Crystal record: Ti2VAg (P42/mmc)

This crystal was derived from Ti2VAu (P42/mmc) by replacing Au by Ag.

Structure relaxed by r2SCAN in our DFT code. Relaxed separately: the hybrid HSE06 (our DFT code), PBEsol (our DFT code) and the machine-learned potential PET-MAD-S 1.6.

Computing times, on virtual CPUs of a shared AMD EPYC server
Method | k-points | One run
r2SCAN (our DFT code) | 8×8×8 | 49 s on 1 CPU
r2SCAN (VASP) | 8×8×8 | not given
PBEsol (our DFT code) | 8×8×8 | 34 s on 1 CPU
OFR2 (VASP) | 8×8×8 | not given
r2SCAN+SOC (our DFT code) | 8×8×8 | 56 s on 2 CPUs
HISS (our DFT code) | 7×7×7 | 37 s on 6 CPUs
HSE06 (our DFT code) | 7×7×7 | 36 s on 6 CPUs
PET-MAD-S 1.6 | n/a | under 1 s on 1 CPU
PBEsol+DMFT (w2dynamics) | 8×8×8 | not given
One run is the wall time to compute the 8-atom cell from scratch, at fixed geometry with those k-points, plus any analysis of its bands, orbitals and charges, which differs between methods. DMFT's k-points and times are for primitive cells, which can have fewer atoms, and one run covers its bands and all the iterations of its loop.

HSE06 tends to make a metal's bands too wide and its moments too large, so a GGA is often nearer to measurement. The density of states is a broadened average over interpolated bands, and can be 20% or more from the value at the Fermi level itself.

Property | r2SCAN | HSE06 | PBEsol | PET-MAD-S 1.6
Formation energy (eV/atom) | 0.115 | 0.189 | 0.058 | 0.158
Volume per atom (Å³) | 15.77 | 15.67 | 15.37 | 15.85
Bulk modulus (GPa) | n/a | n/a | 149 | 130
Density of states at E_F (states/eV per atom) | 0.88 | 0.63 | 0.91 | n/a
Shear modulus (GPa) | n/a | n/a | 71 | 52
Debye temperature from elasticity (K) | n/a | n/a | 430 | 371
Highest phonon at Γ (cm⁻¹) | 335 | 349 | 335 | 307

It has no band gap in r2SCAN, and the states at the Fermi level are mainly Ti d and V d. It has none in HISS or HSE06 either. Dynamical mean-field theory (PBEsol+DMFT in w2dynamics; U = 3.7 eV and J = 0.57 eV on Ti d; U = 4.9 eV and J = 0.64 eV on V d) describes the paramagnet at 600 K. Such results depend on U and J. The paramagnet is a Fermi liquid. It has a mass enhancement of 1.4 and no large unscreened d moment.

At 0 K, r2SCAN finds no imaginary vibration at the zone centre, though the hybrid HISS in our DFT code finds it unstable, with imaginary vibration at the zone centre (down to 198i cm⁻¹). In r2SCAN it is unstable against its elements.

The crystal is tetragonal (P42/mmc). Its primitive cell in POSCAR format:
Ti2VAg
1.0
5.0216 0 0
0 5.0216 0
0 0 5.0019
Ti V Ag
4 2 2
Direct
0.2544 0 0
0.7456 0 0
0 0.2544 0.5
0 0.7456 0.5
0.5 0.5 0.25
0.5 0.5 0.75
0 0.5 0
0.5 0 0.5